Relaxed structures: InGa2P3

In InGa2P3, every Ga atom was replaced by B or Al. Each began in the structure of InGa2P3, and the atoms and the lattice relaxed within its symmetry.

InAl2P3 (R3), relaxed in PBE (VASP):
{"group": "R3", "cell": {"a": 6.903, "c": 19.665}, "sites": [["Al", "3a", 0, 0, 0.8334], ["Al", "9b", 0.0003, 0.3377, 0.333], ["In", "3a", 0, 0, 0.1694], ["In", "3a", 0, 0, 0.498], ["P", "3a", 0, 0, 0.2998], ["P", "3a", 0, 0, 0.6282], ["P", "3a", 0, 0, 0.9572], ["P", "9b", 0.0038, 0.3171, 0.7876]]}

InAl2P3 (R3), held on the lattice of InGa2P3, relaxed in PBE (VASP):
{"group": "R3", "cell": {"a": 6.909, "c": 19.719}, "sites": [["Al", "3a", 0, 0, 0.1666], ["Al", "9b", 0.0043, 0.3336, 0.0002], ["In", "3a", 0, 0, 0.5019], ["In", "3a", 0, 0, 0.8306], ["P", "3a", 0, 0, 0.0428], ["P", "3a", 0, 0, 0.3718], ["P", "3a", 0, 0, 0.7003], ["P", "9b", 0.0199, 0.3496, 0.8791]]}
